Computed properties of ZnPbSn4N2 (P-6m2)

This crystal was modelled from ZnPbGe4N2 (P-6m2; itself made from Ti2AlN by substitution) by replacing Ge by Sn.

We optimised the atoms and lattice with plane-wave r2SCAN+rVV10 in our DFT code, keeping the symmetry. For comparison we relaxed it with rVV10 (our DFT code).

Computing times, on virtual CPUs of a shared Intel Xeon server
Method | k-points | One run
r2SCAN+rVV10 (our DFT code) | 13×13×2 | 2.4 min on 2 CPUs
r2SCAN+rVV10 (VASP) | 13×13×2 | not given
rVV10 (our DFT code) | 13×13×2 | 3 min on 2 CPUs
r2SCAN-L (VASP) | 13×13×2 | not given
r2SCAN (our DFT code) | 13×13×2 | 96 s on 1 CPU
HSE06 (our DFT code) | 11×11×2 | 6.9 min on 6 CPUs
One run is the wall time to compute the 8-atom cell from scratch, at fixed geometry with those k-points, plus any analysis of its bands, orbitals and charges, which differs between methods.

A machine-learned potential finds that this structure, once disturbed, distorts and gains at least 158 meV per atom. The density of states is a broadened average over interpolated bands, and can be 20% or more from the value at the Fermi level itself.

The crystal is hexagonal, P-6m2 (No. 187), with a = 3.322 Å, c = 17.085 Å. Its sites are N 2h (1/3, 2/3, 0.2590); Zn 1a (0, 0, 0); Sn 2i (2/3, 1/3, 0.1313), 2g (0, 0, 0.3188); Pb 1f (2/3, 1/3, 1/2).

In r2SCAN+rVV10 it is unstable against its elements.

Method | Formation energy (eV/atom) | Volume per atom (Å³) | Density of states at E_F (states/eV per atom)
r2SCAN+rVV10 | 0.328 | 20.41 | 0.29
rVV10 | 0.280 | 21.84 | 0.34

It has no band gap in r2SCAN+rVV10. It has none in HSE06 either.